Relaxed structures: NbSn2S6

Hydrostatic pressure was applied to NbSn2S6. The atoms and the lattice relaxed at each pressure.

NbSn2S6 (P-3m1), at 2 GPa, relaxed in rVV10:
{"group": "P-3m1", "cell": {"a": 3.608, "c": 17.011}, "sites": [["Nb", "1a", 0, 0, 0], ["S", "2d", "1/3", "2/3", 0.2405], ["S", "2d", "1/3", "2/3", 0.5802], ["S", "2d", "1/3", "2/3", 0.9146], ["Sn", "2c", 0, 0, 0.3302]]}

NbSn2S6 (P-3m1), at 4 GPa, relaxed in rVV10:
{"group": "P-3m1", "cell": {"a": 3.583, "c": 16.651}, "sites": [["Nb", "1a", 0, 0, 0], ["S", "2d", "1/3", "2/3", 0.239], ["S", "2d", "1/3", "2/3", 0.578], ["S", "2d", "1/3", "2/3", 0.9126], ["Sn", "2c", 0, 0, 0.3305]]}

NbSn2S6 (P-3m1), at 6 GPa, relaxed in rVV10:
{"group": "P-3m1", "cell": {"a": 3.56, "c": 16.388}, "sites": [["Nb", "1a", 0, 0, 0], ["S", "2d", "1/3", "2/3", 0.2378], ["S", "2d", "1/3", "2/3", 0.5764], ["S", "2d", "1/3", "2/3", 0.911], ["Sn", "2c", 0, 0, 0.3306]]}
